Computed properties of Sc4HfZrO10 (Amm2)

The starting structure is that of Al2HfO5 (Cmcm), with half of the Hf replaced by Zr and Al replaced by Sc in one ordered arrangement.

PBEsol: plane-wave DFT (VASP), gave the structure
MACE-MPA-0+D3(BJ): machine-learned potential, relaxed for itself

Computing times, on virtual CPUs of a shared server
Method | k-points | One run
PBEsol (VASP) | 3×7×7 | 3 min on 8 CPUs
MACE-MPA-0+D3(BJ) | n/a | under 1 s on 1 CPU
One run is the wall time to compute the 16-atom cell from scratch, at fixed geometry with those k-points, plus any analysis of its bands, orbitals and charges, which differs between methods.

In PBEsol, the valence edge lies off the points of symmetry and was only roughly located, which at times puts the hole mass 10% or more off.

data_Sc4HfZrO10
_symmetry_space_group_name_H-M 'Amm2'
_symmetry_Int_Tables_number 38
_cell_length_a 10.46
_cell_length_b 3.921
_cell_length_c 10.397
_cell_angle_alpha 90
_cell_angle_beta 90
_cell_angle_gamma 90
loop_
_atom_site_label
_atom_site_fract_x
_atom_site_fract_y
_atom_site_fract_z
O1 0.3291 0 0.6987
O2 0.1746 0 0.3006
O3 0.3673 0 0.9532
O4 0.1342 0 0.0461
O5 0.5 0 0.2472
O6 0 0 0.7572
Sc1 0.1918 0 0.8614
Sc2 0.3104 0 0.1381
Zr1 0 0 0.1865
Hf1 0.5 0 0.8132

Band gap (eV): PBEsol gives 4.49
Formation energy (eV/atom): PBEsol gives −3.634, MACE-MPA-0+D3(BJ) gives −3.726
Volume per atom (Å³): PBEsol gives 13.32, MACE-MPA-0+D3(BJ) gives 13.63
Bulk modulus (GPa): MACE-MPA-0+D3(BJ) gives 162
Harmonic-mean electron mass (m_e): PBEsol gives 2.165
Harmonic-mean hole mass (m_e): PBEsol gives 1.54

In PBEsol the gap is indirect; the valence edge is mainly O p; the conduction edge is mainly Zr d and Sc d. PBEsol in the program GPAW has no result, as it didn't converge within the allowed steps.

At 0 K, MACE-MPA-0+D3(BJ) finds no imaginary vibration in a supercell of 64 atoms.